Relaxed structures: LiCuIn2Se4

One point defect at a time was put into LiCuIn2Se4: Cu-on-Li antisite; Cu vacancy. The perfect cell has 32 atoms. Its lattice was held, and the atoms relaxed.

A neutral Cu-on-Li antisite in LiCuIn2Se4 (I-4), 32-atom cell, relaxed in PBEsol (VASP):
{"group": "I-4", "cell": {"a": 8.241, "c": 23.447}, "sites": [["Cu", "2a", 0, 0, 0], ["Cu", "8g", 0.2475, 0.752, 0.1241], ["In", "4e", 0, 0, 0.2516], ["In", "4f", 0, 0.5, 0.5002], ["In", "8g", 0.2477, 0.7523, 0.8757], ["Li", "2b", 0, 0, 0.5], ["Li", "2c", 0, 0.5, 0.25], ["Li", "2d", 0, 0.5, 0.75], ["Se", "8g", 0.0152, 0.7569, 0.5645], ["Se", "8g", 0.0155, 0.259, 0.3157], ["Se", "8g", 0.0159, 0.7657, 0.0615], ["Se", "8g", 0.016, 0.2556, 0.8139]]}

A neutral Cu vacancy in LiCuIn2Se4 (I-4), 32-atom cell, relaxed in PBEsol (VASP):
{"group": "I-4", "cell": {"a": 8.241, "c": 23.447}, "sites": [["Cu", "2a", 0, 0, 0], ["Cu", "2c", 0, 0.5, 0.25], ["Cu", "2d", 0, 0.5, 0.75], ["In", "4e", 0, 0, 0.2503], ["In", "4f", 0, 0.5, 0.5043], ["In", "8g", 0.2457, 0.747, 0.6229], ["Li", "8g", 0.2386, 0.248, 0.6222], ["Se", "8g", 0.0009, 0.7759, 0.5562], ["Se", "8g", 0.0047, 0.7339, 0.3113], ["Se", "8g", 0.0086, 0.7346, 0.8109], ["Se", "8g", 0.0088, 0.2362, 0.0606]]}
